Relaxed structures: HfAlC2

A uniaxial stress strained HfAlC2 along [001]. Positive strain is tensile. The atoms and the rest of the lattice relaxed, so that the only stress is the imposed one.

HfAlC2 (P4/mmm), relaxed in vdW-DF-cx (VASP):
{"group": "P4/mmm", "cell": {"a": 3.194, "c": 4.451}, "sites": [["Al", "1d", 0.5, 0.5, 0.5], ["C", "1b", 0, 0, 0.5], ["C", "1c", 0.5, 0.5, 0], ["Hf", "1a", 0, 0, 0]]}

HfAlC2 (P4/mmm), relaxed in SCAN (VASP):
{"group": "P4/mmm", "cell": {"a": 3.188, "c": 4.425}, "sites": [["Al", "1d", 0.5, 0.5, 0.5], ["C", "1b", 0, 0, 0.5], ["C", "1c", 0.5, 0.5, 0], ["Hf", "1a", 0, 0, 0]]}

HfAlC2 (P4/mmm), relaxed in MS0 (VASP):
{"group": "P4/mmm", "cell": {"a": 3.191, "c": 4.448}, "sites": [["Al", "1d", 0.5, 0.5, 0.5], ["C", "1b", 0, 0, 0.5], ["C", "1c", 0.5, 0.5, 0], ["Hf", "1a", 0, 0, 0]]}

HfAlC2 (P4/mmm), relaxed in HISS (our DFT code):
{"group": "P4/mmm", "cell": {"a": 3.193, "c": 4.461}, "sites": [["Al", "1d", 0.5, 0.5, 0.5], ["C", "1b", 0, 0, 0.5], ["C", "1c", 0.5, 0.5, 0], ["Hf", "1a", 0, 0, 0]]}

HfAlC2 (P4/mmm), relaxed in WC (SIESTA):
{"group": "P4/mmm", "cell": {"a": 3.194, "c": 4.456}, "sites": [["Al", "1d", 0.5, 0.5, 0.5], ["C", "1b", 0, 0, 0.5], ["C", "1c", 0.5, 0.5, 0], ["Hf", "1a", 0, 0, 0]]}

HfAlC2 (P4/mmm), -2.4% uniaxial strain along [001], relaxed in r2SCAN (our DFT code):
{"group": "P4/mmm", "cell": {"a": 3.218, "c": 4.35}, "sites": [["Al", "1d", 0.5, 0.5, 0.5], ["C", "1b", 0, 0, 0.5], ["C", "1c", 0.5, 0.5, 0], ["Hf", "1a", 0, 0, 0]]}

HfAlC2 (P4/mmm), -2.4% uniaxial strain along [001], relaxed in PBEsol (our DFT code):
{"group": "P4/mmm", "cell": {"a": 3.201, "c": 4.329}, "sites": [["Al", "1d", 0.5, 0.5, 0.5], ["C", "1b", 0, 0, 0.5], ["C", "1c", 0.5, 0.5, 0], ["Hf", "1a", 0, 0, 0]]}

HfAlC2 (P4/mmm), -2.4% uniaxial strain along [001], relaxed in vdW-DF-cx (VASP):
{"group": "P4/mmm", "cell": {"a": 3.211, "c": 4.344}, "sites": [["Al", "1d", 0.5, 0.5, 0.5], ["C", "1b", 0, 0, 0.5], ["C", "1c", 0.5, 0.5, 0], ["Hf", "1a", 0, 0, 0]]}

HfAlC2 (P4/mmm), -2.4% uniaxial strain along [001], relaxed in SCAN (VASP):
{"group": "P4/mmm", "cell": {"a": 3.205, "c": 4.319}, "sites": [["Al", "1d", 0.5, 0.5, 0.5], ["C", "1b", 0, 0, 0.5], ["C", "1c", 0.5, 0.5, 0], ["Hf", "1a", 0, 0, 0]]}

HfAlC2 (P4/mmm), -2.4% uniaxial strain along [001], relaxed in MS0 (VASP):
{"group": "P4/mmm", "cell": {"a": 3.208, "c": 4.341}, "sites": [["Al", "1d", 0.5, 0.5, 0.5], ["C", "1b", 0, 0, 0.5], ["C", "1c", 0.5, 0.5, 0], ["Hf", "1a", 0, 0, 0]]}

HfAlC2 (P4/mmm), -2.4% uniaxial strain along [001], relaxed in HISS (our DFT code):
{"group": "P4/mmm", "cell": {"a": 3.208, "c": 4.354}, "sites": [["Al", "1d", 0.5, 0.5, 0.5], ["C", "1b", 0, 0, 0.5], ["C", "1c", 0.5, 0.5, 0], ["Hf", "1a", 0, 0, 0]]}

HfAlC2 (P4/mmm), -2.4% uniaxial strain along [001], relaxed in HSE06 (our DFT code):
{"group": "P4/mmm", "cell": {"a": 3.214, "c": 4.368}, "sites": [["Al", "1d", 0.5, 0.5, 0.5], ["C", "1b", 0, 0, 0.5], ["C", "1c", 0.5, 0.5, 0], ["Hf", "1a", 0, 0, 0]]}

HfAlC2 (P4/mmm), -1.2% uniaxial strain along [001], relaxed in r2SCAN (our DFT code):
{"group": "P4/mmm", "cell": {"a": 3.209, "c": 4.403}, "sites": [["Al", "1d", 0.5, 0.5, 0.5], ["C", "1b", 0, 0, 0.5], ["C", "1c", 0.5, 0.5, 0], ["Hf", "1a", 0, 0, 0]]}

HfAlC2 (P4/mmm), -1.2% uniaxial strain along [001], relaxed in PBEsol (our DFT code):
{"group": "P4/mmm", "cell": {"a": 3.193, "c": 4.382}, "sites": [["Al", "1d", 0.5, 0.5, 0.5], ["C", "1b", 0, 0, 0.5], ["C", "1c", 0.5, 0.5, 0], ["Hf", "1a", 0, 0, 0]]}

HfAlC2 (P4/mmm), -1.2% uniaxial strain along [001], relaxed in vdW-DF-cx (VASP):
{"group": "P4/mmm", "cell": {"a": 3.202, "c": 4.398}, "sites": [["Al", "1d", 0.5, 0.5, 0.5], ["C", "1b", 0, 0, 0.5], ["C", "1c", 0.5, 0.5, 0], ["Hf", "1a", 0, 0, 0]]}

HfAlC2 (P4/mmm), -1.2% uniaxial strain along [001], relaxed in SCAN (VASP):
{"group": "P4/mmm", "cell": {"a": 3.196, "c": 4.372}, "sites": [["Al", "1d", 0.5, 0.5, 0.5], ["C", "1b", 0, 0, 0.5], ["C", "1c", 0.5, 0.5, 0], ["Hf", "1a", 0, 0, 0]]}

HfAlC2 (P4/mmm), -1.2% uniaxial strain along [001], relaxed in MS0 (VASP):
{"group": "P4/mmm", "cell": {"a": 3.199, "c": 4.395}, "sites": [["Al", "1d", 0.5, 0.5, 0.5], ["C", "1b", 0, 0, 0.5], ["C", "1c", 0.5, 0.5, 0], ["Hf", "1a", 0, 0, 0]]}

HfAlC2 (P4/mmm), -1.2% uniaxial strain along [001], relaxed in HISS (our DFT code):
{"group": "P4/mmm", "cell": {"a": 3.2, "c": 4.408}, "sites": [["Al", "1d", 0.5, 0.5, 0.5], ["C", "1b", 0, 0, 0.5], ["C", "1c", 0.5, 0.5, 0], ["Hf", "1a", 0, 0, 0]]}

HfAlC2 (P4/mmm), -1.2% uniaxial strain along [001], relaxed in HSE06 (our DFT code):
{"group": "P4/mmm", "cell": {"a": 3.207, "c": 4.422}, "sites": [["Al", "1d", 0.5, 0.5, 0.5], ["C", "1b", 0, 0, 0.5], ["C", "1c", 0.5, 0.5, 0], ["Hf", "1a", 0, 0, 0]]}

HfAlC2 (P4/mmm), +1.2% uniaxial strain along [001], relaxed in r2SCAN (our DFT code):
{"group": "P4/mmm", "cell": {"a": 3.192, "c": 4.51}, "sites": [["Al", "1d", 0.5, 0.5, 0.5], ["C", "1b", 0, 0, 0.5], ["C", "1c", 0.5, 0.5, 0], ["Hf", "1a", 0, 0, 0]]}

HfAlC2 (P4/mmm), +1.2% uniaxial strain along [001], relaxed in PBEsol (our DFT code):
{"group": "P4/mmm", "cell": {"a": 3.177, "c": 4.488}, "sites": [["Al", "1d", 0.5, 0.5, 0.5], ["C", "1b", 0, 0, 0.5], ["C", "1c", 0.5, 0.5, 0], ["Hf", "1a", 0, 0, 0]]}

HfAlC2 (P4/mmm), +1.2% uniaxial strain along [001], relaxed in vdW-DF-cx (VASP):
{"group": "P4/mmm", "cell": {"a": 3.187, "c": 4.505}, "sites": [["Al", "1d", 0.5, 0.5, 0.5], ["C", "1b", 0, 0, 0.5], ["C", "1c", 0.5, 0.5, 0], ["Hf", "1a", 0, 0, 0]]}

HfAlC2 (P4/mmm), +1.2% uniaxial strain along [001], relaxed in SCAN (VASP):
{"group": "P4/mmm", "cell": {"a": 3.179, "c": 4.479}, "sites": [["Al", "1d", 0.5, 0.5, 0.5], ["C", "1b", 0, 0, 0.5], ["C", "1c", 0.5, 0.5, 0], ["Hf", "1a", 0, 0, 0]]}

HfAlC2 (P4/mmm), +1.2% uniaxial strain along [001], relaxed in MS0 (VASP):
{"group": "P4/mmm", "cell": {"a": 3.183, "c": 4.501}, "sites": [["Al", "1d", 0.5, 0.5, 0.5], ["C", "1b", 0, 0, 0.5], ["C", "1c", 0.5, 0.5, 0], ["Hf", "1a", 0, 0, 0]]}

HfAlC2 (P4/mmm), +1.2% uniaxial strain along [001], relaxed in HISS (our DFT code):
{"group": "P4/mmm", "cell": {"a": 3.184, "c": 4.515}, "sites": [["Al", "1d", 0.5, 0.5, 0.5], ["C", "1b", 0, 0, 0.5], ["C", "1c", 0.5, 0.5, 0], ["Hf", "1a", 0, 0, 0]]}

HfAlC2 (P4/mmm), +1.2% uniaxial strain along [001], relaxed in HSE06 (our DFT code):
{"group": "P4/mmm", "cell": {"a": 3.191, "c": 4.529}, "sites": [["Al", "1d", 0.5, 0.5, 0.5], ["C", "1b", 0, 0, 0.5], ["C", "1c", 0.5, 0.5, 0], ["Hf", "1a", 0, 0, 0]]}

HfAlC2 (P4/mmm), +2.4% uniaxial strain along [001], relaxed in r2SCAN (our DFT code):
{"group": "P4/mmm", "cell": {"a": 3.184, "c": 4.564}, "sites": [["Al", "1d", 0.5, 0.5, 0.5], ["C", "1b", 0, 0, 0.5], ["C", "1c", 0.5, 0.5, 0], ["Hf", "1a", 0, 0, 0]]}

HfAlC2 (P4/mmm), +2.4% uniaxial strain along [001], relaxed in PBEsol (our DFT code):
{"group": "P4/mmm", "cell": {"a": 3.169, "c": 4.541}, "sites": [["Al", "1d", 0.5, 0.5, 0.5], ["C", "1b", 0, 0, 0.5], ["C", "1c", 0.5, 0.5, 0], ["Hf", "1a", 0, 0, 0]]}

HfAlC2 (P4/mmm), +2.4% uniaxial strain along [001], relaxed in vdW-DF-cx (VASP):
{"group": "P4/mmm", "cell": {"a": 3.179, "c": 4.558}, "sites": [["Al", "1d", 0.5, 0.5, 0.5], ["C", "1b", 0, 0, 0.5], ["C", "1c", 0.5, 0.5, 0], ["Hf", "1a", 0, 0, 0]]}

HfAlC2 (P4/mmm), +2.4% uniaxial strain along [001], relaxed in SCAN (VASP):
{"group": "P4/mmm", "cell": {"a": 3.171, "c": 4.532}, "sites": [["Al", "1d", 0.5, 0.5, 0.5], ["C", "1b", 0, 0, 0.5], ["C", "1c", 0.5, 0.5, 0], ["Hf", "1a", 0, 0, 0]]}

HfAlC2 (P4/mmm), +2.4% uniaxial strain along [001], relaxed in MS0 (VASP):
{"group": "P4/mmm", "cell": {"a": 3.176, "c": 4.555}, "sites": [["Al", "1d", 0.5, 0.5, 0.5], ["C", "1b", 0, 0, 0.5], ["C", "1c", 0.5, 0.5, 0], ["Hf", "1a", 0, 0, 0]]}

HfAlC2 (P4/mmm), +2.4% uniaxial strain along [001], relaxed in HISS (our DFT code):
{"group": "P4/mmm", "cell": {"a": 3.176, "c": 4.568}, "sites": [["Al", "1d", 0.5, 0.5, 0.5], ["C", "1b", 0, 0, 0.5], ["C", "1c", 0.5, 0.5, 0], ["Hf", "1a", 0, 0, 0]]}

HfAlC2 (P4/mmm), +2.4% uniaxial strain along [001], relaxed in HSE06 (our DFT code):
{"group": "P4/mmm", "cell": {"a": 3.183, "c": 4.583}, "sites": [["Al", "1d", 0.5, 0.5, 0.5], ["C", "1b", 0, 0, 0.5], ["C", "1c", 0.5, 0.5, 0], ["Hf", "1a", 0, 0, 0]]}

HfAlC2 (P4/mmm), +2.4% uniaxial strain along [001], relaxed in WC (SIESTA):
{"group": "P4/mmm", "cell": {"a": 3.179, "c": 4.563}, "sites": [["Al", "1d", 0.5, 0.5, 0.5], ["C", "1b", 0, 0, 0.5], ["C", "1c", 0.5, 0.5, 0], ["Hf", "1a", 0, 0, 0]]}

HfAlC2 (P4/mmm), +2.4% uniaxial strain along [001], other dimensions held, relaxed in r2SCAN (our DFT code):
{"group": "P4/mmm", "cell": {"a": 3.201, "c": 4.564}, "sites": [["Al", "1d", 0.5, 0.5, 0.5], ["C", "1b", 0, 0, 0.5], ["C", "1c", 0.5, 0.5, 0], ["Hf", "1a", 0, 0, 0]]}

HfAlC2 (P4/mmm), +2.4% uniaxial strain along [001], other dimensions held, relaxed in PBEsol (our DFT code):
{"group": "P4/mmm", "cell": {"a": 3.184, "c": 4.541}, "sites": [["Al", "1d", 0.5, 0.5, 0.5], ["C", "1b", 0, 0, 0.5], ["C", "1c", 0.5, 0.5, 0], ["Hf", "1a", 0, 0, 0]]}

HfAlC2 (P4/mmm), +2.4% uniaxial strain along [001], other dimensions held, relaxed in vdW-DF-cx (VASP):
{"group": "P4/mmm", "cell": {"a": 3.194, "c": 4.558}, "sites": [["Al", "1d", 0.5, 0.5, 0.5], ["C", "1b", 0, 0, 0.5], ["C", "1c", 0.5, 0.5, 0], ["Hf", "1a", 0, 0, 0]]}

HfAlC2 (P4/mmm), +2.4% uniaxial strain along [001], other dimensions held, relaxed in SCAN (VASP):
{"group": "P4/mmm", "cell": {"a": 3.188, "c": 4.532}, "sites": [["Al", "1d", 0.5, 0.5, 0.5], ["C", "1b", 0, 0, 0.5], ["C", "1c", 0.5, 0.5, 0], ["Hf", "1a", 0, 0, 0]]}

HfAlC2 (P4/mmm), +2.4% uniaxial strain along [001], other dimensions held, relaxed in MS0 (VASP):
{"group": "P4/mmm", "cell": {"a": 3.191, "c": 4.555}, "sites": [["Al", "1d", 0.5, 0.5, 0.5], ["C", "1b", 0, 0, 0.5], ["C", "1c", 0.5, 0.5, 0], ["Hf", "1a", 0, 0, 0]]}

HfAlC2 (P4/mmm), +2.4% uniaxial strain along [001], other dimensions held, relaxed in HISS (our DFT code):
{"group": "P4/mmm", "cell": {"a": 3.193, "c": 4.568}, "sites": [["Al", "1d", 0.5, 0.5, 0.5], ["C", "1b", 0, 0, 0.5], ["C", "1c", 0.5, 0.5, 0], ["Hf", "1a", 0, 0, 0]]}

HfAlC2 (P4/mmm), +2.4% uniaxial strain along [001], other dimensions held, relaxed in HSE06 (our DFT code):
{"group": "P4/mmm", "cell": {"a": 3.199, "c": 4.583}, "sites": [["Al", "1d", 0.5, 0.5, 0.5], ["C", "1b", 0, 0, 0.5], ["C", "1c", 0.5, 0.5, 0], ["Hf", "1a", 0, 0, 0]]}
